Crystal record: SnGe2CSi8 (P1)

SnGe2CSi8 was derived from GeSi2 (C2/m; itself made from Si by substitution) by replacing 50% of the Ge by Sn in an ordered pattern, then replacing 50% of the Sn by C in an ordered pattern.

How was it computed?
The geometry is from PBEsol (420 eV cutoff). Values from the machine-learned potential PET-OMAD-S follow a separate relaxation.

Computing times, on virtual CPUs of a shared Intel Xeon (Granite Rapids) server
Method | k-points | One run
PBEsol | 6×6×5 | 4.3 min on 1 CPU
r2SCAN | 6×6×5 | 3.5 min on 2 CPUs
PET-OMAD-S | n/a | under 1 s on 1 CPU
One run is the wall time to compute the 12-atom cell from scratch, at fixed geometry with those k-points, plus any analysis of its bands, orbitals and charges, which differs between methods.

The density of states is a broadened average over interpolated bands, and can be 20% or more from the value at the Fermi level itself. The formation energy's elemental references include diamond-cubic C.

Where are the atoms?
The crystal is triclinic (P1). Its primitive cell in extended XYZ format, in Å:
12
Lattice="-3.3098 2.9854 4.8524 6.5887 -0.0053 -0.0348 -1.0838 4.3047 -4.8216" pbc="T T T"
Si 0.723 1.849 2.269
Si 4.953 2.421 -2.492
Si -1.592 6.461 -0.646
Si 3.51 2.901 -0.602
Si 3.573 0.892 0.612
Si -1.652 4.495 0.604
Si 1.644 5.139 -2.065
Si 0.717 2.065 -2.097
C 1.681 3.463 -1.037
Ge -2.688 2.771 3.641
Ge 0.729 3.751 0.818
Sn 4.882 4.515 -3.881

What is known of its stability?
At 0 K, PET-OMAD-S finds no imaginary vibration at the zone centre. In PBEsol it is unstable against its elements.

What does the calculation predict?
Property | PBEsol | PET-OMAD-S
Formation energy (eV/atom) | 0.176 | 0.159
Volume per atom (Å³) | 19.33 | 19.27
Bulk modulus (GPa) | n/a | 88
Density of states within 0.4 eV of E_F (states/eV per atom) | 0.09 | n/a

It has no band gap in PBEsol. The tight-binding model GFN1-xTB has no result, as it failed a test of convergence.